Computed properties of Cu3AsTe4 (Pmn21)

Cu3AsTe4 was built from Cu3AsS4 (Pmn21) by replacing S by Te.

Method
Structure relaxed by PBEsol in the program VASP. Relaxed separately: the machine-learned potential PET-MAD-S 1.6.

Computing times, on virtual CPUs of a shared Intel Xeon server
Method | k-points | One run
PBEsol (VASP) | 4×5×5 | not given
r2SCAN (GPAW) | 4×5×5 | 16 min on 8 CPUs
HSE06 (VASP) | 2×3×3 | not given
PET-MAD-S 1.6 | n/a | under 1 s on 1 CPU
One run is the wall time to compute the 16-atom cell from scratch, at fixed geometry with those k-points, plus any analysis of its bands, orbitals and charges, which differs between methods.

The density of states is a broadened average over interpolated bands, and can be 20% or more from the value at the Fermi level itself.

Properties
Property | Method and value
Formation energy (eV/atom) | PBEsol gives 0.009, PET-MAD-S 1.6 gives −0.064
Volume per atom (Å³) | PBEsol gives 25.84, PET-MAD-S 1.6 gives 26.65
Bulk modulus (GPa) | PET-MAD-S 1.6 gives 53
Density of states within 0.4 eV of E_F (states/eV per atom) | PBEsol gives 0.44

It has no band gap in PBEsol, and the states at the Fermi level are mainly Te p and Cu d. Local-orbital PBEsol in the program SIESTA disagrees on the formation energy, giving 0.152 eV/atom.

Stability
At 0 K, PET-MAD-S 1.6 finds no imaginary vibration in a supercell of 32 atoms.

Structure
data_Cu3AsTe4
_symmetry_space_group_name_H-M 'Pmn21'
_symmetry_Int_Tables_number 31
_cell_length_a 8.367
_cell_length_b 7.161
_cell_length_c 6.902
_cell_angle_alpha 90
_cell_angle_beta 90
_cell_angle_gamma 90
loop_
_atom_site_label
_atom_site_fract_x
_atom_site_fract_y
_atom_site_fract_z
Te1 0 0.8203 0.6316
Te2 0 0.1697 0.1073
Te3 0.2357 0.6562 0.1322
Cu1 0 0.8353 0.9968
Cu2 0.2488 0.6716 0.4969
As1 0 0.1702 0.499